Relaxed structures: TiIrGe

One point defect at a time was put into TiIrGe: Ti vacancy; Ir vacancy (10-fold site); Ge-on-Ir antisite (10-fold site). The perfect cell has 36 atoms. Its lattice was held, and the atoms relaxed.

A neutral Ti vacancy in TiIrGe (P-62c), 36-atom cell, relaxed in r2SCAN:
35
Lattice="6.8584 0 0 -3.4292 5.9395 0 0 0 13.6522" pbc="T T T"
Ge 2.408 4.195 0.022
Ge 1.873 0.09 0.119
Ge -0.89 1.638 0.08
Ir -0.074 3.994 0.215
Ti 4.116 0.178 1.707
Ti 4.633 3.47 1.707
Ir 3.326 5.782 1.707
Ir -0.074 3.994 3.198
Ge 1.873 0.09 3.294
Ge -0.89 1.638 3.333
Ge 2.408 4.195 3.391
Ir 3.499 1.976 3.671
Ir 0.011 0.002 5.033
Ti 1.212 2.393 5.086
Ti -1.946 3.717 5.075
Ti 0.753 5.812 5.088
Ir 3.441 1.989 6.573
Ge 1.89 0.004 6.798
Ge -0.923 1.635 6.803
Ge 2.497 4.326 6.788
Ir 0.009 3.964 7.08
Ir 0.014 0.006 8.533
Ti 4.205 0.156 8.533
Ti 1.49 2.24 8.533
Ti 4.641 3.562 8.533
Ir 0.009 3.964 9.986
Ge 1.89 0.004 10.268
Ge -0.923 1.635 10.262
Ge 2.497 4.326 10.277
Ir 3.441 1.989 10.492
Ir 0.011 0.002 12.033
Ti 1.212 2.393 11.98
Ti -1.946 3.717 11.99
Ti 0.753 5.812 11.977
Ir 3.499 1.976 13.394

A neutral Ti vacancy in TiIrGe (P-62c), 36-atom cell, relaxed in PBEsol:
35
Lattice="6.8509 0 0 -3.4255 5.9331 0 0 0 13.4491" pbc="T T T"
Ge 2.405 4.186 0.019
Ge 1.884 0.089 0.122
Ge -0.892 1.642 0.085
Ir -0.067 3.983 0.228
Ti 4.131 0.181 1.681
Ti 4.616 3.465 1.681
Ir 3.332 5.774 1.681
Ir -0.067 3.983 3.134
Ge 1.884 0.089 3.24
Ge -0.892 1.642 3.277
Ge 2.405 4.186 3.344
Ir 3.494 1.973 3.611
Ir 0.013 0.003 4.95
Ti 1.199 2.4 5.008
Ti -1.936 3.717 4.997
Ti 0.751 5.8 5.009
Ir 3.436 1.988 6.47
Ge 1.889 0.006 6.695
Ge -0.924 1.633 6.698
Ge 2.49 4.319 6.682
Ir 0.005 3.959 6.975
Ir 0.01 0.004 8.406
Ti 4.192 0.163 8.406
Ti 1.494 2.236 8.406
Ti 4.625 3.55 8.406
Ir 0.005 3.959 9.837
Ge 1.889 0.006 10.117
Ge -0.924 1.633 10.113
Ge 2.49 4.319 10.129
Ir 3.436 1.988 10.341
Ti 1.199 2.4 11.803
Ti -1.936 3.717 11.814
Ti 0.751 5.8 11.803
Ir 0.013 0.003 11.862
Ir 3.494 1.973 13.201

A neutral Ir vacancy (10-fold site) in TiIrGe (P-62c), 36-atom cell, relaxed in r2SCAN:
{"group": "P3", "cell": {"a": 6.858, "c": 13.652}, "sites": [["Ge", "3d", 0.0029, 0.2741, 0.4973], ["Ge", "3d", 0.2721, 0.0005, 0.0013], ["Ge", "3d", 0.279, 0.0008, 0.7499], ["Ge", "3d", 0.295, 0.0197, 0.2482], ["Ir", "1a", 0, 0, 0.1275], ["Ir", "1a", 0, 0, 0.3698], ["Ir", "1a", 0, 0, 0.6254], ["Ir", "1a", 0, 0, 0.8735], ["Ir", "1b", "1/3", "2/3", 0.0215], ["Ir", "1b", "1/3", "2/3", 0.2371], ["Ir", "1b", "1/3", "2/3", 0.5146], ["Ir", "1b", "1/3", "2/3", 0.7285], ["Ir", "1c", "2/3", "1/3", 0.4841], ["Ir", "1c", "2/3", "1/3", 0.7734], ["Ir", "1c", "2/3", "1/3", 0.9903], ["Ti", "3d", 0.0125, 0.6146, 0.3734], ["Ti", "3d", 0.0282, 0.6238, 0.8753], ["Ti", "3d", 0.3989, 0.3786, 0.1244], ["Ti", "3d", 0.4027, 0.376, 0.6248]]}

A neutral Ir vacancy (10-fold site) in TiIrGe (P-62c), 36-atom cell, relaxed in PBEsol:
{"group": "P3", "cell": {"a": 6.851, "c": 13.449}, "sites": [["Ge", "3d", 0.0019, 0.2702, 0.4946], ["Ge", "3d", 0.2683, 0.0001, 0.0042], ["Ge", "3d", 0.2807, 0.0003, 0.7501], ["Ge", "3d", 0.313, 0.0277, 0.249], ["Ir", "1a", 0, 0, 0.1367], ["Ir", "1a", 0, 0, 0.3613], ["Ir", "1a", 0, 0, 0.6256], ["Ir", "1a", 0, 0, 0.8738], ["Ir", "1b", "1/3", "2/3", 0.0204], ["Ir", "1b", "1/3", "2/3", 0.2339], ["Ir", "1b", "1/3", "2/3", 0.5161], ["Ir", "1b", "1/3", "2/3", 0.7275], ["Ir", "1c", "2/3", "1/3", 0.4838], ["Ir", "1c", "2/3", "1/3", 0.7742], ["Ir", "1c", "2/3", "1/3", 0.9902], ["Ti", "3d", 0.0218, 0.6187, 0.3734], ["Ti", "3d", 0.0295, 0.6249, 0.8759], ["Ti", "3d", 0.4006, 0.3782, 0.1241], ["Ti", "3d", 0.4032, 0.3749, 0.6242]]}

A neutral Ge-on-Ir antisite (10-fold site) in TiIrGe (P-62c), 36-atom cell, relaxed in r2SCAN:
36
Lattice="6.8584 0 0 -3.4292 5.9395 0 0 0 13.6522" pbc="T T T"
Ir 0 3.96 0.357
Ir 0 0 1.618
Ti 4.167 0.184 1.655
Ti 1.505 2.239 1.655
Ti 4.616 3.516 1.655
Ir 0 3.96 3.185
Ge -0.842 1.612 3.336
Ge 2.454 4.404 3.336
Ge -1.612 5.863 3.336
Ge 3.429 1.98 3.782
Ir 0 0 5.122
Ti 1.081 2.455 5.213
Ti -1.844 3.775 5.213
Ti 0.762 5.649 5.213
Ir 3.429 1.98 6.4
Ge 1.902 0.032 6.845
Ge 5.88 1.631 6.845
Ge 2.506 4.276 6.845
Ir 0 3.96 7.121
Ir 0 0 8.525
Ti 4.18 0.19 8.564
Ti 1.504 2.225 8.564
Ti 4.604 3.525 8.564
Ir 0 3.96 9.985
Ge -0.936 1.631 10.245
Ge 2.485 4.314 10.245
Ge -1.549 5.934 10.245
Ir 3.429 1.98 10.515
Ti 1.181 2.415 11.929
Ti -1.928 3.709 11.929
Ti 0.747 5.755 11.929
Ir 0 0 11.96
Ir 3.429 1.98 13.444
Ge -0.942 1.673 13.613
Ge 2.452 4.287 13.613
Ge -1.509 5.919 13.613

A neutral Ge-on-Ir antisite (10-fold site) in TiIrGe (P-62c), 36-atom cell, relaxed in PBEsol:
36
Lattice="6.8509 0 0 -3.4255 5.9331 0 0 0 13.4491" pbc="T T T"
Ir 0 3.955 0.374
Ir 0 0 1.529
Ti 4.161 0.206 1.657
Ti 1.523 2.226 1.657
Ti 4.592 3.501 1.657
Ir 0 3.955 3.122
Ge -0.824 1.597 3.277
Ge 2.454 4.421 3.277
Ge -1.63 5.848 3.277
Ge 3.425 1.978 3.703
Ir 0 0 5.077
Ti 1.077 2.459 5.123
Ti -1.834 3.771 5.123
Ti 0.758 5.636 5.123
Ir 3.425 1.978 6.273
Ge 1.927 0.033 6.743
Ge 5.859 1.652 6.743
Ge 2.491 4.248 6.743
Ir 0 3.955 7.034
Ir 0 0 8.38
Ti 4.17 0.203 8.437
Ti 1.516 2.221 8.437
Ti 4.59 3.51 8.437
Ir 0 3.955 9.844
Ge -0.929 1.618 10.104
Ge 2.489 4.319 10.104
Ge -1.56 5.929 10.104
Ir 3.425 1.978 10.355
Ir 0 0 11.842
Ti 1.17 2.423 11.754
Ti -1.912 3.708 11.754
Ti 0.742 5.735 11.754
Ir 3.425 1.978 13.204
Ge -0.965 1.714 13.411
Ge 2.424 4.24 13.411
Ge -1.459 5.912 13.411
